Ni6Ga2N (Fm-3m)

This crystal was derived from Ni6In2N (Fm-3m) by replacing In by Ga.

VASP relaxed the cell in r2SCAN, with PBE PAW potentials (N, Ni, Ga_d), a 520 eV cutoff, Gaussian smearing of 0.1 eV. That geometry also served for the hybrid HSE06 (VASP). A copy was also relaxed with PBEsol (VASP).

Computing times, on virtual CPUs of a shared Intel Xeon server
Method | k-points | One run
r2SCAN (VASP) | 8×8×8 | not given
PBEsol (VASP) | 8×8×8 | not given
LAK (VASP) | 8×8×8 | not given
HSE06 (VASP) | 8×8×8 | not given
RPA@r2SCAN (VASP) | n/a | not given
PBEsol+DMFT (w2dynamics) | 14×14×14 | 7.8 min on 8 CPUs
One run is the wall time to compute the 9-atom cell from scratch, at fixed geometry with those k-points, plus any analysis of its bands, orbitals and charges, which differs between methods. HSE06 (VASP) takes its exact exchange from every second k-point along each axis. The RPA's time for a cell covers about twenty starts of its program, on the primitive cell and several k-meshes, which count as one run. DMFT's k-points and times are for primitive cells, which can have fewer atoms, and one run covers its bands and all the iterations of its loop.

The properties listed below are for a state with no moment on Ni. HSE06 tends to make a metal's bands too wide and its moments too large, so a GGA is often nearer to measurement. The density of states is a broadened average over interpolated bands, and can be 20% or more from the value at the Fermi level itself.

The crystal is cubic (Fm-3m). Its primitive cell in POSCAR format:
Ni6Ga2N
1.0
0 3.64 3.64
3.64 0 3.64
3.64 3.64 0
N Ni Ga
1 6 2
Direct
0 0 0
0.7453 0.2547 0.2547
0.2547 0.7453 0.7453
0.2547 0.7453 0.2547
0.7453 0.2547 0.7453
0.2547 0.2547 0.7453
0.7453 0.7453 0.2547
0.25 0.25 0.25
0.75 0.75 0.75

Property | r2SCAN | HSE06 | PBEsol
Formation energy (eV/atom) | −0.248 | n/a | −0.311
Volume per atom (Å³) | 10.72 | n/a | 10.60
Density of states within 0.4 eV of E_F (states/eV per atom) | 0.60 | 0.34 | 0.64

It has no band gap in r2SCAN, and the states at the Fermi level are mainly Ni d. It has none in HSE06 either. Dynamical mean-field theory (PBEsol+DMFT in w2dynamics; U = 8.9 eV and J = 0.93 eV on Ni d; a static U of 6 eV on N p) describes the paramagnet at 600 K. Such results depend on U and J, and some true Mott insulators stay metals. The paramagnet is a Fermi liquid. It has a mass enhancement of 1.4 and no large unscreened d moment.

At 0 K, the machine-learned potential MACE-MPA-0 finds no imaginary vibration in a supercell of 72 atoms. The RPA's numerical error is about 5 meV per atom in a crystal with a clear gap and 15 in one without, or at times three times that, so it doesn't resolve smaller differences. Its formation energies count from magnetic elements whose own energies can be 0.1 to 0.2 eV per atom off. In RPA@r2SCAN (VASP), at the r2SCAN geometry, this crystal's formation energy from the elements is −0.211 eV/atom.